Relaxed structures: Ti4CuZn

Films of Ti4CuZn with (110) faces were cut to different thicknesses. Each has the bulk's composition, and bare surfaces. The in-plane lattice was held at the bulk's, and all atoms relaxed.

Ti4CuZn (P4/mmm), relaxed in PBEsol:
{"group": "P4/mmm", "cell": {"a": 2.901, "c": 10.871}, "sites": [["Cu", "1a", 0, 0, 0], ["Ti", "2g", 0, 0, 0.332], ["Ti", "2h", 0.5, 0.5, 0.1572], ["Zn", "1d", 0.5, 0.5, 0.5]]}

The (110) surface of Ti4CuZn (P4/mmm), 4.1 Å film, relaxed in r2SCAN:
12
Lattice="10.7833 0 0 0 4.1717 0 0 0 15.0515" pbc="T T F"
Zn 5.392 0 5.873
Ti 1.887 0 6.608
Ti 8.896 0 6.608
Ti 3.9 2.086 6.712
Ti 6.884 2.086 6.712
Cu 0 2.086 6.822
Cu 0 0 8.23
Ti 3.9 0 8.34
Ti 6.884 0 8.34
Ti 1.887 2.086 8.444
Ti 8.896 2.086 8.444
Zn 5.392 2.086 9.179

The (110) surface of Ti4CuZn (P4/mmm), 4.1 Å film, relaxed in PBEsol:
12
Lattice="10.8713 0 0 0 4.103 0 0 0 15.0515" pbc="T T F"
Zn 5.436 0 5.93
Ti 1.899 0 6.601
Ti 8.972 0 6.601
Ti 3.891 2.051 6.72
Ti 6.981 2.051 6.72
Cu 0 2.051 6.827
Cu 0 0 8.225
Ti 3.891 0 8.332
Ti 6.981 0 8.332
Ti 1.899 2.051 8.451
Ti 8.972 2.051 8.451
Zn 5.436 2.051 9.122

The (110) surface of Ti4CuZn (P4/mmm), 6.2 Å film, relaxed in r2SCAN:
18
Lattice="10.7833 0 0 0 4.1717 0 0 0 17.103" pbc="T T F"
Ti 1.611 0 6.525
Zn 5.392 0 6.538
Ti 9.172 0 6.525
Cu 0 2.086 6.596
Ti 3.586 2.086 6.581
Ti 7.198 2.086 6.581
Cu 0 0 8.551
Ti 3.533 0 8.551
Ti 7.25 0 8.551
Ti 1.661 2.086 8.551
Zn 5.392 2.086 8.551
Ti 9.122 2.086 8.551
Cu 0 2.086 10.507
Ti 3.586 2.086 10.521
Ti 7.198 2.086 10.521
Ti 1.611 0 10.578
Zn 5.392 0 10.565
Ti 9.172 0 10.578

The (110) surface of Ti4CuZn (P4/mmm), 6.2 Å film, relaxed in PBEsol:
18
Lattice="10.8713 0 0 0 4.103 0 0 0 17.103" pbc="T T F"
Ti 1.618 0 6.533
Ti 9.253 0 6.533
Zn 5.436 0 6.622
Cu 0 2.051 6.616
Ti 3.576 2.051 6.617
Ti 7.295 2.051 6.617
Cu 0 0 8.551
Ti 3.532 0 8.551
Ti 7.34 0 8.551
Ti 1.664 2.051 8.551
Zn 5.436 2.051 8.551
Ti 9.208 2.051 8.551
Zn 5.436 0 10.481
Cu 0 2.051 10.487
Ti 3.576 2.051 10.486
Ti 7.295 2.051 10.486
Ti 1.618 0 10.57
Ti 9.253 0 10.57

The (110) surface of Ti4CuZn (P4/mmm), 8.2 Å film, relaxed in r2SCAN:
24
Lattice="10.7833 0 0 0 4.1717 0 0 0 19.1545" pbc="T T F"
Zn 5.392 0 6.459
Ti 3.602 2.086 6.514
Ti 7.182 2.086 6.514
Ti 1.617 0 6.559
Ti 9.166 0 6.559
Cu 0 2.086 6.639
Cu 0 0 8.536
Ti 3.602 0 8.501
Ti 7.181 0 8.501
Ti 1.735 2.086 8.535
Zn 5.392 2.086 8.543
Ti 9.048 2.086 8.535
Ti 1.735 0 10.62
Zn 5.392 0 10.611
Ti 9.048 0 10.62
Cu 0 2.086 10.619
Ti 3.602 2.086 10.653
Ti 7.181 2.086 10.653
Cu 0 0 12.516
Ti 3.602 0 12.64
Ti 7.182 0 12.64
Ti 1.617 2.086 12.595
Ti 9.166 2.086 12.595
Zn 5.392 2.086 12.696

The (110) surface of Ti4CuZn (P4/mmm), 8.2 Å film, relaxed in PBEsol:
24
Lattice="10.8713 0 0 0 4.103 0 0 0 19.1545" pbc="T T F"
Ti 1.629 0 6.584
Zn 5.436 0 6.554
Ti 9.242 0 6.584
Ti 3.6 2.051 6.564
Ti 7.272 2.051 6.564
Cu 0 2.051 6.69
Ti 3.607 0 8.506
Ti 7.264 0 8.506
Ti 1.742 2.051 8.547
Ti 9.129 2.051 8.547
Cu 0 0 8.565
Zn 5.436 2.051 8.566
Ti 1.742 0 10.607
Zn 5.436 0 10.589
Ti 9.129 0 10.607
Cu 0 2.051 10.589
Ti 3.607 2.051 10.648
Ti 7.264 2.051 10.648
Cu 0 0 12.465
Ti 3.6 0 12.59
Ti 7.272 0 12.59
Ti 1.629 2.051 12.57
Zn 5.436 2.051 12.601
Ti 9.242 2.051 12.57

The (110) surface of Ti4CuZn (P4/mmm), 10.3 Å film, relaxed in r2SCAN:
30
Lattice="10.7833 0 0 0 4.1717 0 0 0 21.2059" pbc="T T F"
Zn 5.392 0 6.428
Ti 1.601 0 6.537
Ti 9.182 0 6.537
Ti 3.581 2.086 6.509
Ti 7.202 2.086 6.509
Cu 0 2.086 6.63
Ti 3.594 0 8.47
Ti 7.189 0 8.47
Ti 1.712 2.086 8.542
Zn 5.392 2.086 8.502
Ti 9.071 2.086 8.542
Cu 0 0 8.559
Ti 1.743 0 10.603
Zn 5.392 0 10.603
Ti 9.04 0 10.603
Cu 0 2.086 10.603
Ti 3.616 2.086 10.603
Ti 7.168 2.086 10.603
Cu 0 0 12.647
Ti 3.594 0 12.736
Ti 7.189 0 12.736
Ti 1.712 2.086 12.664
Zn 5.392 2.086 12.704
Ti 9.071 2.086 12.664
Cu 0 2.086 14.576
Ti 1.601 0 14.669
Ti 9.182 0 14.669
Ti 3.581 2.086 14.697
Ti 7.202 2.086 14.697
Zn 5.392 0 14.778

The (110) surface of Ti4CuZn (P4/mmm), 10.3 Å film, relaxed in PBEsol:
30
Lattice="10.8713 0 0 0 4.103 0 0 0 21.2059" pbc="T T F"
Zn 5.436 0 6.535
Ti 1.614 0 6.58
Ti 9.257 0 6.58
Ti 3.578 2.051 6.569
Ti 7.294 2.051 6.569
Cu 0 2.051 6.696
Ti 3.602 0 8.497
Ti 7.269 0 8.497
Zn 5.436 2.051 8.53
Cu 0 0 8.601
Ti 1.722 2.051 8.572
Ti 9.15 2.051 8.572
Ti 1.753 0 10.603
Zn 5.436 0 10.603
Ti 9.118 0 10.603
Cu 0 2.051 10.603
Ti 3.63 2.051 10.603
Ti 7.242 2.051 10.603
Cu 0 0 12.605
Ti 1.722 2.051 12.634
Ti 9.15 2.051 12.634
Ti 3.602 0 12.709
Ti 7.269 0 12.709
Zn 5.436 2.051 12.676
Cu 0 2.051 14.51
Ti 1.614 0 14.626
Ti 9.257 0 14.626
Ti 3.578 2.051 14.637
Ti 7.294 2.051 14.637
Zn 5.436 0 14.671
